Relaxed structures: Ga5AlNP5

In Ga5AlNP5, one Ga atom in 10 (site 4 of 5) was replaced by Zn, Cd or In. All runs used one cell of 24 atoms, in which the atoms and the lattice relaxed.

Ga5AlNP5 (Pm), relaxed in r2SCAN+D3(BJ)-ATM:
{"group": "Pm", "cell": {"a": 5.244, "b": 3.739, "c": 11.28, "beta": 90.02}, "sites": [["Al", "1b", 0.4883, 0.5, 0.4948], ["Ga", "1a", 0.9842, 0, 0.3074], ["Ga", "1a", 0.9842, 0, 0.0253], ["Ga", "1a", 0.9872, 0, 0.6672], ["Ga", "1b", 0.4872, 0.5, 0.8387], ["Ga", "1b", 0.5587, 0.5, 0.1665], ["N", "1a", 0.7588, 0, 0.1665], ["P", "1a", 0.7489, 0, 0.8444], ["P", "1a", 0.7504, 0, 0.489], ["P", "1b", 0.2459, 0.5, 0.6671], ["P", "1b", 0.2528, 0.5, 0.3196], ["P", "1b", 0.2534, 0.5, 0.0135]]}

Zn substituting for Ga (site 4 of 5) in Ga5AlNP5 (Pm), 1 in 10, relaxed in r2SCAN:
24
Lattice="5.2782 -3.7121 0.0014 -5.2782 -3.7121 -0.0014 -0.003 -3.7121 -11.3522" pbc="T T T"
P -1.345 -9.285 -11.204
P -1.345 -5.563 -11.204
Ga 0.09 -7.424 -11.072
Ga 0.114 -3.712 -11.059
N 1.271 -7.424 -9.478
Ga -2.941 -5.568 -9.461
Ga 2.337 -5.569 -9.459
N -4.007 -7.424 -9.447
Ga 0.11 -7.424 -7.869
Ga 0.087 -3.712 -7.854
P -1.341 -5.574 -7.72
P 3.937 -5.562 -7.718
P 1.277 -7.424 -5.815
P 1.305 -3.712 -5.794
Al 2.702 -5.588 -5.73
Al -2.576 -5.548 -5.732
Zn 0.103 -7.424 -3.781
P -1.32 -5.578 -3.777
P 3.959 -5.558 -3.776
Ga 0.059 -3.712 -3.777
Ga 2.719 -5.587 -1.835
Ga -2.56 -5.549 -1.837
P -3.992 -3.712 -1.76
P 1.317 -3.712 -1.772

Zn substituting for Ga (site 4 of 5) in Ga5AlNP5 (Pm), 1 in 10, relaxed in PBEsol:
24
Lattice="5.2657 -3.699 0.0012 -5.2657 -3.699 -0.0012 -0.0026 -3.699 -11.332" pbc="T T T"
P -1.343 -9.253 -11.18
P -1.343 -5.543 -11.18
Ga 0.09 -7.398 -11.051
Ga 0.115 -3.699 -11.038
N 1.273 -7.398 -9.462
N -3.993 -7.398 -9.432
Ga -2.942 -5.548 -9.444
Ga 2.324 -5.549 -9.443
Ga 0.111 -7.398 -7.859
Ga 0.088 -3.699 -7.844
P -1.338 -5.555 -7.711
P 3.928 -5.542 -7.71
P 1.262 -7.398 -5.802
P 1.297 -3.699 -5.787
Al 2.7 -5.571 -5.719
Al -2.566 -5.526 -5.72
Zn 0.108 -7.398 -3.774
P -1.31 -5.567 -3.767
P 3.956 -5.53 -3.766
Ga 0.06 -3.699 -3.771
Ga 2.714 -5.57 -1.831
Ga -2.551 -5.527 -1.832
P -3.989 -3.699 -1.761
P 1.312 -3.699 -1.766

Zn substituting for Ga (site 4 of 5) in Ga5AlNP5 (Pm), 1 in 10, relaxed in r2SCAN+D3(BJ)-ATM:
24
Lattice="5.2609 -3.6974 0.0014 -5.2609 -3.6974 -0.0014 -0.003 -3.6974 -11.318" pbc="T T T"
P -1.342 -9.249 -11.169
P -1.342 -5.541 -11.169
Ga 0.09 -7.395 -11.04
Ga 0.113 -3.697 -11.026
N 1.27 -7.395 -9.45
N -3.992 -7.395 -9.419
Ga -2.934 -5.546 -9.432
Ga 2.326 -5.547 -9.431
Ga 0.11 -7.395 -7.845
Ga 0.087 -3.697 -7.829
P -1.338 -5.552 -7.698
P 3.923 -5.54 -7.696
P 1.27 -7.395 -5.797
P 1.299 -3.697 -5.777
Al 2.694 -5.566 -5.713
Al -2.567 -5.526 -5.714
Zn 0.105 -7.395 -3.769
P -1.315 -5.558 -3.766
P 3.946 -5.535 -3.764
Ga 0.06 -3.697 -3.766
Ga 2.711 -5.565 -1.829
Ga -2.55 -5.527 -1.831
P -3.98 -3.697 -1.755
P 1.312 -3.697 -1.766

Cd substituting for Ga (site 4 of 5) in Ga5AlNP5 (Pm), 1 in 10, relaxed in r2SCAN:
24
Lattice="5.3199 -3.7161 0.0024 -5.3199 -3.7161 -0.0024 -0.0053 -3.7161 -11.4703" pbc="T T T"
P -1.344 -9.3 -11.3
P -1.344 -5.565 -11.3
Ga 0.095 -7.432 -11.208
Ga 0.11 -3.716 -11.094
N 1.288 -7.432 -9.622
Ga -2.958 -5.573 -9.559
Ga 2.362 -5.575 -9.557
N -4.033 -7.432 -9.502
Ga 0.104 -7.432 -8.033
Ga 0.092 -3.716 -7.914
P -1.341 -5.585 -7.819
P 3.979 -5.563 -7.816
P 1.326 -7.432 -6.04
Al -2.601 -5.553 -5.839
Al 2.719 -5.595 -5.837
P 1.32 -3.716 -5.847
Cd 0.134 -7.432 -3.832
P 3.876 -5.683 -3.813
P -1.444 -5.465 -3.815
Ga 0.096 -3.716 -3.814
Ga -2.586 -5.552 -1.803
Ga 2.734 -5.596 -1.801
P 1.335 -3.716 -1.792
P -3.992 -3.716 -1.627

Cd substituting for Ga (site 4 of 5) in Ga5AlNP5 (Pm), 1 in 10, relaxed in PBEsol:
24
Lattice="5.3074 -3.7001 0.0025 -5.3074 -3.7001 -0.0025 -0.0054 -3.7001 -11.4456" pbc="T T T"
P -1.343 -9.259 -11.271
P -1.343 -5.542 -11.271
Ga 0.096 -7.4 -11.183
Ga 0.109 -3.7 -11.069
N 1.291 -7.4 -9.602
N -4.018 -7.4 -9.482
Ga 2.348 -5.551 -9.536
Ga -2.96 -5.549 -9.538
Ga 0.103 -7.4 -8.022
Ga 0.093 -3.7 -7.9
P -1.339 -5.56 -7.807
P 3.968 -5.54 -7.804
P 1.309 -7.4 -6.021
Al 2.718 -5.573 -5.822
Al -2.589 -5.527 -5.824
P 1.313 -3.7 -5.838
Cd 0.13 -7.4 -3.827
P 3.874 -5.653 -3.8
P -1.433 -5.447 -3.803
Ga 0.104 -3.7 -3.805
Ga 2.731 -5.575 -1.795
Ga -2.576 -5.525 -1.798
P 1.333 -3.7 -1.785
P -3.994 -3.7 -1.634

Cd substituting for Ga (site 4 of 5) in Ga5AlNP5 (Pm), 1 in 10, relaxed in r2SCAN+D3(BJ)-ATM:
24
Lattice="5.3017 -3.7008 0.0024 -5.3017 -3.7008 -0.0024 -0.0052 -3.7008 -11.4366" pbc="T T T"
P -1.34 -9.261 -11.265
P -1.34 -5.542 -11.265
Ga 0.095 -7.402 -11.177
Ga 0.109 -3.701 -11.06
N 1.286 -7.402 -9.595
N -4.016 -7.402 -9.473
Ga -2.95 -5.55 -9.531
Ga 2.351 -5.552 -9.529
Ga 0.103 -7.402 -8.012
Ga 0.092 -3.701 -7.889
P -1.338 -5.562 -7.797
P 3.964 -5.541 -7.795
P 1.319 -7.402 -6.024
Al 2.711 -5.573 -5.82
Al -2.591 -5.53 -5.822
P 1.314 -3.701 -5.83
Cd 0.137 -7.402 -3.821
P 3.863 -5.66 -3.801
P -1.439 -5.443 -3.803
Ga 0.099 -3.701 -3.803
Ga 2.726 -5.573 -1.795
Ga -2.575 -5.529 -1.798
P 1.33 -3.701 -1.787
P -3.981 -3.701 -1.621

In substituting for Ga (site 4 of 5) in Ga5AlNP5 (Pm), 1 in 10, relaxed in r2SCAN:
24
Lattice="5.2834 -3.7787 0.0011 -5.2834 -3.7787 -0.0011 -0.0024 -3.7787 -11.4224" pbc="T T T"
P -1.325 -9.454 -11.254
P -1.325 -5.661 -11.254
Ga 0.088 -7.557 -11.155
Ga 0.084 -3.779 -11.06
N 1.278 -7.557 -9.564
N -4.006 -7.557 -9.479
Ga -2.94 -5.667 -9.52
Ga 2.343 -5.669 -9.519
Ga 0.082 -7.557 -7.986
Ga 0.088 -3.779 -7.888
P -1.322 -5.676 -7.784
P 3.962 -5.66 -7.783
P 1.365 -7.557 -5.994
Al -2.585 -5.672 -5.809
Al 2.698 -5.664 -5.808
P 1.314 -3.779 -5.821
In 0.093 -7.557 -3.81
P 3.886 -5.757 -3.801
P -1.398 -5.579 -3.802
Ga 0.05 -3.779 -3.799
Ga -2.578 -5.672 -1.801
Ga 2.706 -5.664 -1.8
P 1.323 -3.779 -1.789
P -3.916 -3.779 -1.633

In substituting for Ga (site 4 of 5) in Ga5AlNP5 (Pm), 1 in 10, relaxed in PBEsol:
24
Lattice="5.2689 -3.7674 0.0011 -5.2689 -3.7674 -0.0011 -0.0024 -3.7674 -11.4026" pbc="T T T"
P -1.323 -9.425 -11.229
P -1.323 -5.645 -11.229
Ga 0.087 -7.535 -11.134
Ga 0.082 -3.767 -11.037
N -3.989 -7.535 -9.462
N 1.281 -7.535 -9.549
Ga -2.943 -5.65 -9.503
Ga 2.326 -5.652 -9.502
Ga 0.08 -7.535 -7.979
Ga 0.088 -3.767 -7.877
P -1.318 -5.658 -7.777
P 3.951 -5.644 -7.776
P 1.357 -7.535 -5.988
Al -2.573 -5.656 -5.799
Al 2.696 -5.646 -5.798
P 1.305 -3.767 -5.813
In 0.098 -7.535 -3.806
P 3.877 -5.74 -3.791
P -1.392 -5.562 -3.792
Ga 0.057 -3.767 -3.792
Ga -2.568 -5.656 -1.795
Ga 2.701 -5.646 -1.794
P 1.318 -3.767 -1.783
P -3.909 -3.767 -1.629

In substituting for Ga (site 4 of 5) in Ga5AlNP5 (Pm), 1 in 10, relaxed in r2SCAN+D3(BJ)-ATM:
24
Lattice="5.2642 -3.7648 0.0011 -5.2642 -3.7648 -0.0011 -0.0025 -3.7648 -11.3889" pbc="T T T"
P -1.321 -9.419 -11.22
P -1.321 -5.64 -11.22
Ga 0.087 -7.53 -11.123
Ga 0.083 -3.765 -11.027
N -3.988 -7.53 -9.45
N 1.277 -7.53 -9.537
Ga -2.933 -5.647 -9.492
Ga 2.331 -5.648 -9.491
Ga 0.081 -7.53 -7.964
Ga 0.088 -3.765 -7.864
P -1.318 -5.655 -7.763
P 3.946 -5.64 -7.762
P 1.36 -7.53 -5.979
Al -2.574 -5.652 -5.792
Al 2.69 -5.643 -5.791
P 1.307 -3.765 -5.804
In 0.097 -7.53 -3.799
P 3.871 -5.736 -3.79
P -1.393 -5.559 -3.791
Ga 0.052 -3.765 -3.788
Ga -2.567 -5.652 -1.795
Ga 2.697 -5.643 -1.794
P 1.317 -3.765 -1.784
P -3.903 -3.765 -1.626
